Relaxed structures: In8Te3Se3S2

Shear strain was applied to In8Te3Se3S2 between [1-100] and [0001]. The strain is the decrease of the right angle between them, in hundredths of a radian. Indices refer to the conventional cell of the ordered crystal (P3m1). Only the atoms relaxed in the strained cells.

In8Te3Se3S2 (P3m1), +1.5% shear strain between [1-100] and [0001], relaxed in PBE+D3(BJ) (VASP):
{"group": "Cm", "cell": {"a": 7.117, "b": 4.109, "c": 33.686, "beta": 90.86}, "sites": [["In", "2a", 0.0001, 0, 0.6587], ["In", "2a", 0.0006, 0, 0.1724], ["In", "2a", 0.1661, 0.5, 0.3263], ["In", "2a", 0.1666, 0.5, 0.8441], ["In", "2a", 0.1683, 0.5, 0.4098], ["In", "2a", 0.1684, 0.5, 0.9268], ["In", "2a", 0.4984, 0.5, 0.0893], ["In", "2a", 0.4984, 0.5, 0.5764], ["S", "2a", 0.0038, 0, 0.441], ["S", "2a", 0.4973, 0.5, 0.2955], ["Se", "2a", 0.0044, 0, 0.9638], ["Se", "2a", 0.1625, 0.5, 0.0524], ["Se", "2a", 0.1698, 0.5, 0.2092], ["Te", "2a", 0.1619, 0.5, 0.5315], ["Te", "2a", 0.1699, 0.5, 0.7038], ["Te", "2a", 0.4969, 0.5, 0.799]]}

In8Te3Se3S2 (P3m1), +3% shear strain between [1-100] and [0001], relaxed in PBE+D3(BJ) (VASP):
{"group": "Cm", "cell": {"a": 7.117, "b": 4.109, "c": 33.689, "beta": 91.72}, "sites": [["In", "2a", 0.1672, 0.5, 0.3262], ["In", "2a", 0.1691, 0.5, 0.8441], ["In", "2a", 0.1722, 0.5, 0.4097], ["In", "2a", 0.1739, 0.5, 0.9268], ["In", "2a", 0.4934, 0.5, 0.5764], ["In", "2a", 0.4939, 0.5, 0.0894], ["In", "2a", 0.4979, 0.5, 0.6587], ["In", "2a", 0.4997, 0.5, 0.1725], ["S", "2a", 0.0099, 0, 0.4409], ["S", "2a", 0.4963, 0.5, 0.2954], ["Se", "2a", 0.0125, 0, 0.9638], ["Se", "2a", 0.1554, 0.5, 0.0525], ["Se", "2a", 0.1714, 0.5, 0.2093], ["Te", "2a", 0.1537, 0.5, 0.5315], ["Te", "2a", 0.1707, 0.5, 0.7038], ["Te", "2a", 0.4963, 0.5, 0.799]]}

In8Te3Se3S2 (P3m1), +4.5% shear strain between [1-100] and [0001], relaxed in PBE+D3(BJ) (VASP):
{"group": "Cm", "cell": {"a": 7.118, "b": 4.109, "c": 33.694, "beta": 92.58}, "sites": [["In", "2a", 0.1726, 0.5, 0.326], ["In", "2a", 0.1738, 0.5, 0.8439], ["In", "2a", 0.1821, 0.5, 0.4095], ["In", "2a", 0.1826, 0.5, 0.9266], ["In", "2a", 0.4832, 0.5, 0.5767], ["In", "2a", 0.4859, 0.5, 0.0895], ["In", "2a", 0.4917, 0.5, 0.659], ["In", "2a", 0.4957, 0.5, 0.1726], ["S", "2a", 0.022, 0, 0.4407], ["S", "2a", 0.4994, 0.5, 0.2953], ["Se", "2a", 0.0239, 0, 0.9636], ["Se", "2a", 0.1447, 0.5, 0.0526], ["Se", "2a", 0.17, 0.5, 0.2094], ["Te", "2a", 0.1403, 0.5, 0.5318], ["Te", "2a", 0.1677, 0.5, 0.7041], ["Te", "2a", 0.4978, 0.5, 0.7989]]}
